Pb2Ag2CTe (P-6m2)

Pb2Ag2CTe was built from Ba2Ag2CTe (P-6m2; itself made from BaAgSb by substitution) by replacing Ba by Pb.

How was it computed?
PBEsol: plane-wave DFT (VASP), gave the structure
PET-OMat-S: machine-learned potential, relaxed for itself

Computing times, on virtual CPUs of a shared server
Method | k-points | One run
PBEsol (VASP) | 10×10×4 | 1.8 min on 1 CPU
r2SCAN+rVV10 (VASP) | 10×10×4 | 3.8 min on 2 CPUs
PET-OMat-S | n/a | under 1 s on 1 CPU
One run is the wall time to compute the 6-atom cell from scratch, at fixed geometry with those k-points, plus any analysis of its bands, orbitals and charges, which differs between methods.

A machine-learned potential finds that this structure, once disturbed, distorts and gains at least 237 meV per atom. The density of states is a broadened average over interpolated bands, and can be 20% or more from the value at the Fermi level itself. The formation energy's elemental references include diamond-cubic C.

Where are the atoms?
The crystal is hexagonal, P-6m2 (No. 187), with a = 4.379 Å, c = 8.364 Å. Its sites are C 1d (1/3, 2/3, 1/2); Ag 1f (2/3, 1/3, 1/2), 1c (1/3, 2/3, 0); Te 1e (2/3, 1/3, 0); Pb 2g (0, 0, 0.302).

What does the calculation predict?
Method | Formation energy (eV/atom) | Volume per atom (Å³) | Density of states at E_F (states/eV per atom)
PBEsol | 0.777 | 23.15 | 0.29
PET-OMat-S | 0.726 | 24.85 | n/a

It has no band gap in PBEsol.

What is known of its stability?
At 0 K, PET-OMat-S finds it unstable, with imaginary vibration at the zone centre (down to 157i cm⁻¹). In PBEsol it is unstable against its elements.